Relaxed structures: Mg3RhGa2

A uniaxial stress strained Mg3RhGa2 along [100]. Positive strain is tensile. Indices refer to the conventional cell of the ordered crystal (Immm). The atoms and the rest of the lattice relaxed, so that the only stress is the imposed one.

Mg3RhGa2 (Immm), relaxed in r2SCAN+SOC:
{"group": "Immm", "cell": {"a": 3.272, "b": 4.368, "c": 14.984}, "sites": [["Ga", "4j", 0, 0.5, 0.1282], ["Mg", "2a", 0, 0, 0], ["Mg", "4j", 0, 0.5, 0.3142], ["Rh", "2c", 0, 0, 0.5]]}

Mg3RhGa2 (Immm), relaxed in HSEsol (doubtful: it relaxed to a cell whose proportions differ from the given one's by over 8%):
{"group": "Immm", "cell": {"a": 3.034, "b": 4.46, "c": 15.612}, "sites": [["Ga", "4j", 0, 0.5, 0.1274], ["Mg", "2a", 0, 0, 0], ["Mg", "4j", 0, 0.5, 0.3076], ["Rh", "2c", 0, 0, 0.5]]}

Mg3RhGa2 (Immm), relaxed in HSE06 (doubtful: it relaxed to a cell whose proportions differ from the given one's by over 8%):
{"group": "Immm", "cell": {"a": 3.057, "b": 4.491, "c": 15.757}, "sites": [["Ga", "4j", 0, 0.5, 0.1273], ["Mg", "2a", 0, 0, 0], ["Mg", "4j", 0, 0.5, 0.3072], ["Rh", "2c", 0, 0, 0.5]]}

Mg3RhGa2 (Immm), -2% uniaxial strain along [100], relaxed in r2SCAN:
{"group": "Immm", "cell": {"a": 3.202, "b": 4.393, "c": 15.192}, "sites": [["Ga", "4j", 0, 0.5, 0.1282], ["Mg", "2a", 0, 0, 0], ["Mg", "4j", 0, 0.5, 0.3123], ["Rh", "2c", 0, 0, 0.5]]}

Mg3RhGa2 (Immm), -2% uniaxial strain along [100], relaxed in PBEsol:
{"group": "Immm", "cell": {"a": 3.13, "b": 4.415, "c": 15.404}, "sites": [["Ga", "4j", 0, 0.5, 0.1279], ["Mg", "2a", 0, 0, 0], ["Mg", "4j", 0, 0.5, 0.3101], ["Rh", "2c", 0, 0, 0.5]]}

Mg3RhGa2 (Immm), -2% uniaxial strain along [100], relaxed in r2SCAN+SOC:
{"group": "Immm", "cell": {"a": 3.207, "b": 4.392, "c": 15.184}, "sites": [["Ga", "4j", 0, 0.5, 0.1282], ["Mg", "2a", 0, 0, 0], ["Mg", "4j", 0, 0.5, 0.3124], ["Rh", "2c", 0, 0, 0.5]]}

Mg3RhGa2 (Immm), -2% uniaxial strain along [100], relaxed in HSE06 (doubtful: it relaxed to a cell whose proportions differ from the given one's by over 8%):
{"group": "Immm", "cell": {"a": 2.996, "b": 4.496, "c": 15.966}, "sites": [["Ga", "4j", 0, 0.5, 0.1268], ["Mg", "2a", 0, 0, 0], ["Mg", "4j", 0, 0.5, 0.3056], ["Rh", "2c", 0, 0, 0.5]]}

Mg3RhGa2 (Immm), -1% uniaxial strain along [100], relaxed in r2SCAN:
{"group": "Immm", "cell": {"a": 3.235, "b": 4.38, "c": 15.107}, "sites": [["Ga", "4j", 0, 0.5, 0.1282], ["Mg", "2a", 0, 0, 0], ["Mg", "4j", 0, 0.5, 0.3131], ["Rh", "2c", 0, 0, 0.5]]}

Mg3RhGa2 (Immm), -1% uniaxial strain along [100], relaxed in PBEsol:
{"group": "Immm", "cell": {"a": 3.162, "b": 4.404, "c": 15.287}, "sites": [["Ga", "4j", 0, 0.5, 0.128], ["Mg", "2a", 0, 0, 0], ["Mg", "4j", 0, 0.5, 0.311], ["Rh", "2c", 0, 0, 0.5]]}

Mg3RhGa2 (Immm), -1% uniaxial strain along [100], relaxed in r2SCAN+SOC:
{"group": "Immm", "cell": {"a": 3.24, "b": 4.38, "c": 15.085}, "sites": [["Ga", "4j", 0, 0.5, 0.1282], ["Mg", "2a", 0, 0, 0], ["Mg", "4j", 0, 0.5, 0.3133], ["Rh", "2c", 0, 0, 0.5]]}

Mg3RhGa2 (Immm), -1% uniaxial strain along [100], relaxed in HSE06 (doubtful: it relaxed to a cell whose proportions differ from the given one's by over 8%):
{"group": "Immm", "cell": {"a": 3.027, "b": 4.494, "c": 15.863}, "sites": [["Ga", "4j", 0, 0.5, 0.127], ["Mg", "2a", 0, 0, 0], ["Mg", "4j", 0, 0.5, 0.3064], ["Rh", "2c", 0, 0, 0.5]]}

Mg3RhGa2 (Immm), +1% uniaxial strain along [100], relaxed in r2SCAN:
{"group": "Immm", "cell": {"a": 3.3, "b": 4.357, "c": 14.903}, "sites": [["Ga", "4j", 0, 0.5, 0.1282], ["Mg", "2a", 0, 0, 0], ["Mg", "4j", 0, 0.5, 0.315], ["Rh", "2c", 0, 0, 0.5]]}

Mg3RhGa2 (Immm), +1% uniaxial strain along [100], relaxed in PBEsol:
{"group": "Immm", "cell": {"a": 3.226, "b": 4.38, "c": 15.094}, "sites": [["Ga", "4j", 0, 0.5, 0.128], ["Mg", "2a", 0, 0, 0], ["Mg", "4j", 0, 0.5, 0.3127], ["Rh", "2c", 0, 0, 0.5]]}

Mg3RhGa2 (Immm), +1% uniaxial strain along [100], relaxed in r2SCAN+SOC:
{"group": "Immm", "cell": {"a": 3.305, "b": 4.356, "c": 14.884}, "sites": [["Ga", "4j", 0, 0.5, 0.1282], ["Mg", "2a", 0, 0, 0], ["Mg", "4j", 0, 0.5, 0.3152], ["Rh", "2c", 0, 0, 0.5]]}

Mg3RhGa2 (Immm), +1% uniaxial strain along [100], relaxed in HSE06 (doubtful: it relaxed to a cell whose proportions differ from the given one's by over 8%):
{"group": "Immm", "cell": {"a": 3.088, "b": 4.483, "c": 15.664}, "sites": [["Ga", "4j", 0, 0.5, 0.1274], ["Mg", "2a", 0, 0, 0], ["Mg", "4j", 0, 0.5, 0.3079], ["Rh", "2c", 0, 0, 0.5]]}

Mg3RhGa2 (Immm), +2% uniaxial strain along [100], relaxed in r2SCAN:
{"group": "Immm", "cell": {"a": 3.333, "b": 4.345, "c": 14.804}, "sites": [["Ga", "4j", 0, 0.5, 0.1282], ["Mg", "2a", 0, 0, 0], ["Mg", "4j", 0, 0.5, 0.316], ["Rh", "2c", 0, 0, 0.5]]}

Mg3RhGa2 (Immm), +2% uniaxial strain along [100], relaxed in PBEsol:
{"group": "Immm", "cell": {"a": 3.258, "b": 4.367, "c": 15.001}, "sites": [["Ga", "4j", 0, 0.5, 0.128], ["Mg", "2a", 0, 0, 0], ["Mg", "4j", 0, 0.5, 0.3136], ["Rh", "2c", 0, 0, 0.5]]}

Mg3RhGa2 (Immm), +2% uniaxial strain along [100], relaxed in r2SCAN+SOC:
{"group": "Immm", "cell": {"a": 3.338, "b": 4.343, "c": 14.791}, "sites": [["Ga", "4j", 0, 0.5, 0.1282], ["Mg", "2a", 0, 0, 0], ["Mg", "4j", 0, 0.5, 0.3161], ["Rh", "2c", 0, 0, 0.5]]}

Mg3RhGa2 (Immm), +2% uniaxial strain along [100], relaxed in HSEsol (doubtful: it relaxed to a cell whose proportions differ from the given one's by over 8%):
{"group": "Immm", "cell": {"a": 3.094, "b": 4.435, "c": 15.466}, "sites": [["Ga", "4j", 0, 0.5, 0.1273], ["Mg", "2a", 0, 0, 0], ["Mg", "4j", 0, 0.5, 0.3088], ["Rh", "2c", 0, 0, 0.5]]}

Mg3RhGa2 (Immm), +2% uniaxial strain along [100], relaxed in HSE06 (doubtful: it relaxed to a cell whose proportions differ from the given one's by over 8%):
{"group": "Immm", "cell": {"a": 3.118, "b": 4.465, "c": 15.603}, "sites": [["Ga", "4j", 0, 0.5, 0.1272], ["Mg", "2a", 0, 0, 0], ["Mg", "4j", 0, 0.5, 0.3084], ["Rh", "2c", 0, 0, 0.5]]}

Mg3RhGa2 (Immm), +2% uniaxial strain along [100], other dimensions held, relaxed in r2SCAN:
{"group": "Immm", "cell": {"a": 3.333, "b": 4.368, "c": 15.007}, "sites": [["Ga", "4j", 0, 0.5, 0.1272], ["Mg", "2a", 0, 0, 0], ["Mg", "4j", 0, 0.5, 0.3148], ["Rh", "2c", 0, 0, 0.5]]}

Mg3RhGa2 (Immm), +2% uniaxial strain along [100], other dimensions held, relaxed in PBEsol:
{"group": "Immm", "cell": {"a": 3.258, "b": 4.392, "c": 15.182}, "sites": [["Ga", "4j", 0, 0.5, 0.1272], ["Mg", "2a", 0, 0, 0], ["Mg", "4j", 0, 0.5, 0.3126], ["Rh", "2c", 0, 0, 0.5]]}

Mg3RhGa2 (Immm), +2% uniaxial strain along [100], other dimensions held, relaxed in r2SCAN+SOC:
{"group": "Immm", "cell": {"a": 3.338, "b": 4.369, "c": 14.981}, "sites": [["Ga", "4j", 0, 0.5, 0.1273], ["Mg", "2a", 0, 0, 0], ["Mg", "4j", 0, 0.5, 0.3151], ["Rh", "2c", 0, 0, 0.5]]}

Mg3RhGa2 (Immm), +2% uniaxial strain along [100], other dimensions held, relaxed in HSE06 (doubtful: it relaxed to a cell whose proportions differ from the given one's by over 8%):
{"group": "Immm", "cell": {"a": 3.118, "b": 4.491, "c": 15.754}, "sites": [["Ga", "4j", 0, 0.5, 0.1265], ["Mg", "2a", 0, 0, 0], ["Mg", "4j", 0, 0.5, 0.3077], ["Rh", "2c", 0, 0, 0.5]]}
